Relaxed structures: Mo3SnTe8

In a sheet of Mo3SnTe8, every Te atom was replaced by S or Se. Each began in the structure of Mo3SnTe8, and the atoms and the in-plane lattice relaxed within its symmetry.

A sheet of Mo3SnTe8, unstable to distortion according to a learned potential, relaxed in vdW-DF-C09 (SIESTA):
12
Lattice="6.2756 0 0 0 3.5493 0 0 0 24.195" pbc="T T F"
Te 5.815 0 6.387
Te 3.219 1.775 6.879
Mo 5.563 1.775 8.549
Sn 1.559 0 8.799
Te 4.134 0 10.195
Te 0.53 1.775 11.141
Te 3.42 1.775 13.636
Te 0.249 0 14.305
Mo 4.033 0 15.617
Mo 1.803 1.775 15.85
Te 5.583 1.775 17.21
Te 2.423 0 17.824

A sheet of Mo3SnS8, unstable to distortion according to a learned potential, relaxed in PBE+D3(BJ) (VASP):
12
Lattice="6.0246 0 0 0 3.2999 0 0 0 22.9562" pbc="T T F"
S 3.34 1.65 7.157
S 0.023 0 7.251
Sn 2.136 0 8.594
Mo 5.153 1.65 8.826
S 4.144 0 10.225
S 0.986 1.65 10.21
S 3.052 1.65 12.781
S 6.008 0 13.176
Mo 3.682 0 14.384
Mo 1.32 1.65 14.455
S 5.006 1.65 15.667
S 1.951 0 16.078

A sheet of Mo3SnS8, unstable to distortion according to a learned potential, relaxed in vdW-DF-C09 (SIESTA):
12
Lattice="6.038 0 0 0 3.3048 0 0 0 22.9562" pbc="T T F"
S 3.361 1.652 7.167
S 0.025 0 7.265
Sn 2.143 0 8.632
Mo 5.166 1.652 8.837
S 4.169 0 10.256
S 0.966 1.652 10.264
S 3.057 1.652 12.751
S 6.02 0 13.142
Mo 3.687 0 14.362
Mo 1.323 1.652 14.427
S 5.014 1.652 15.645
S 1.952 0 16.057

A sheet of Mo3SnSe8, unstable to distortion according to a learned potential, relaxed in PBE+D3(BJ) (VASP):
12
Lattice="5.9314 0 0 0 3.3358 0 0 0 23.4662" pbc="T T F"
Se 5.325 0 6.557
Se 2.94 1.668 7.056
Mo 5.21 1.668 8.497
Sn 1.621 0 8.813
Se 3.979 0 10.035
Se 0.625 1.668 10.762
Se 3.255 1.668 13.166
Se 0.242 0 13.669
Mo 3.881 0 14.94
Mo 1.628 1.668 15.116
Se 5.263 1.668 16.419
Se 2.263 0 16.891

A sheet of Mo3SnSe8, unstable to distortion according to a learned potential, relaxed in vdW-DF-C09 (SIESTA):
12
Lattice="5.945 0 0 0 3.3646 0 0 0 23.4662" pbc="T T F"
Se 5.381 0 6.512
Se 2.929 1.682 7.003
Mo 5.228 1.682 8.462
Sn 1.631 0 8.769
Se 3.99 0 10.017
Se 0.641 1.682 10.747
Se 3.261 1.682 13.182
Se 0.242 0 13.695
Mo 3.872 0 14.974
Mo 1.631 1.682 15.153
Se 5.255 1.682 16.461
Se 2.252 0 16.944
